Crystal record: Sr2WAlO6 (Fm-3m)

Sr2WAlO6 was modelled from Ba2WInO6 (I4/mmm) by replacing In by Al, then replacing Ba by Sr.

r2SCAN: meta-GGA DFT (our DFT code), gave the structure
HSE06: hybrid DFT (our DFT code), relaxed for itself
PBEsol: plane-wave DFT (our DFT code), relaxed for itself

Computing times, on virtual CPUs of a shared AMD EPYC server
Method | k-points | One run
r2SCAN (our DFT code) | 7×7×7 | 23 s on 1 CPU
r2SCAN (VASP) | 7×7×7 | not given
PBEsol (our DFT code) | 7×7×7 | 18 s on 1 CPU
HSE06 (our DFT code) | 7×7×7 | 46 s on 4 CPUs
RPA@r2SCAN (VASP) | n/a | not given
One run is the wall time to compute the 10-atom cell from scratch, at fixed geometry with those k-points, plus any analysis of its bands, orbitals and charges, which differs between methods. The RPA's time for a cell covers about twenty starts of its program, on the primitive cell and several k-meshes, which count as one run.

HSE06 tends to make a metal's bands too wide and its moments too large, so a GGA is often nearer to measurement. The density of states is a broadened average over interpolated bands, and can be 20% or more from the value at the Fermi level itself.

Property | Method and value
Formation energy (eV/atom) | r2SCAN gives −2.988, HSE06 gives −2.743, PBEsol gives −2.831
Volume per atom (Å³) | r2SCAN gives 11.58, HSE06 gives 11.52, PBEsol gives 11.49
Bulk modulus (GPa) | HSE06 gives 193, PBEsol gives 188
Density of states within 0.4 eV of E_F (states/eV per atom) | r2SCAN gives 0.43, HSE06 gives 0.37, PBEsol gives 0.41
Shear modulus (GPa) | PBEsol gives 105

It has no band gap in r2SCAN, and the states at the Fermi level are mainly W d. It has none in HSE06 either.

At 0 K, r2SCAN finds no imaginary vibration at the zone centre. The RPA's numerical error is about 5 meV per atom in a crystal with a clear gap and 15 in one without, or at times three times that, so it doesn't resolve smaller differences. In RPA@r2SCAN (VASP), at the r2SCAN geometry, this crystal's formation energy from the elements is −2.986 eV/atom.

The crystal is cubic (Fm-3m). Its primitive cell in JSON:
{"lattice_angstrom": [[-2.7358, 2.7358, 3.869], [2.7358, -2.7358, 3.869], [2.7358, 2.7358, -3.869]], "species": ["O", "O", "O", "O", "O", "O", "Al", "Sr", "Sr", "W"], "fractional": [[0.2461, 0.2461, 0.0], [0.7539, 0.7539, 0.0], [0.2461, 0.2461, 0.4923], [0.7539, 0.7539, 0.5077], [0.2461, 0.7539, 0.0], [0.7539, 0.2461, 0.0], [0.0, 0.0, 0.0], [0.75, 0.25, 0.5], [0.25, 0.75, 0.5], [0.5, 0.5, 0.0]]}